Relaxed structures: Zr3TiC4

One point defect at a time was put into Zr3TiC4: Zr vacancy; Ti-on-Zr antisite. The perfect cell has 32 atoms. Its lattice was held, and the atoms relaxed.

A neutral Ti-on-Zr antisite in Zr3TiC4 (Pm-3m), 32-atom cell, relaxed in r2SCAN (VASP):
{"group": "I4/mmm", "cell": {"a": 9.269, "c": 9.269}, "sites": [["C", "4d", 0, 0.5, 0.25], ["C", "4e", 0, 0, 0.2446], ["C", "8f", 0.25, 0.25, 0.25], ["C", "8i", 0, 0.2444, 0], ["C", "8j", 0, 0.2501, 0.5], ["Ti", "2a", 0, 0, 0], ["Ti", "8h", 0.2486, 0.2486, 0], ["Zr", "2b", 0, 0, 0.5], ["Zr", "4c", 0, 0.5, 0], ["Zr", "16n", 0, 0.2489, 0.2488]]}

A neutral Ti-on-Zr antisite in Zr3TiC4 (Pm-3m), 32-atom cell, relaxed in PBEsol (GPAW):
{"group": "I4/mmm", "cell": {"a": 9.174, "c": 9.174}, "sites": [["C", "4d", 0, 0.5, 0.25], ["C", "4e", 0, 0, 0.2445], ["C", "8f", 0.25, 0.25, 0.25], ["C", "8i", 0, 0.2445, 0], ["C", "8j", 0, 0.2501, 0.5], ["Ti", "2a", 0, 0, 0], ["Ti", "8h", 0.2487, 0.2487, 0], ["Zr", "2b", 0, 0, 0.5], ["Zr", "4c", 0, 0.5, 0], ["Zr", "16n", 0, 0.249, 0.2489]]}
